Computed properties of YAuZn (I4mm)

YAuZn was built from YPtZn (I4mm; itself made from YAg2 by substitution) by replacing Pt by Au.

Method
PBEsol: plane-wave DFT (Quantum ESPRESSO), gave the structure
PET-OMAD-S: machine-learned potential, relaxed for itself
r2SCAN+rVV10: meta-GGA DFT (VASP), at the PBEsol geometry
PW91: plane-wave DFT (VASP), relaxed for itself

Computing times, on virtual CPUs of a shared server
Method | k-points | One run
PBEsol (Quantum ESPRESSO) | 12×12×12 | 52 s on 6 CPUs
PW91 (VASP) | 12×12×12 | not given
r2SCAN+rVV10 (VASP) | 12×12×12 | not given
PET-OMAD-S | n/a | under 1 s on 1 CPU
One run is the wall time to compute the 3-atom cell from scratch, at fixed geometry with those k-points, plus any analysis of its bands, orbitals and charges, which differs between methods.

The density of states is a broadened average over interpolated bands, and can be 20% or more from the value at the Fermi level itself. The orbitals' densities at the program's own Fermi level add up to more than the PBEsol density of states. Two such values in three are over 10% too low, and some by half.

Properties
Method | Formation energy (eV/atom) | Volume per atom (Å³) | Bulk modulus (GPa) | Density of states within 0.4 eV of E_F (states/eV per atom)
PBEsol | −0.543 | 19.71 | n/a | 0.48
PET-OMAD-S | −0.562 | 19.72 | 86 | n/a
r2SCAN+rVV10 | n/a | n/a | n/a | 0.42
PW91 | −0.569 | 20.89 | n/a | 0.47

It has no band gap in PBEsol.

Stability
At 0 K, PET-OMAD-S finds no imaginary vibration in a supercell of 24 atoms.

Structure
The crystal is tetragonal (I4mm). Its primitive cell in POSCAR format:
YAuZn
1.0
-3.5674 0 0
0 3.5674 0
1.7837 -1.7837 -4.6464
Zn Y Au
1 1 1
Direct
0.3196 0.3196 0.6392
0.001 0.001 0.0019
0.6794 0.6794 0.3589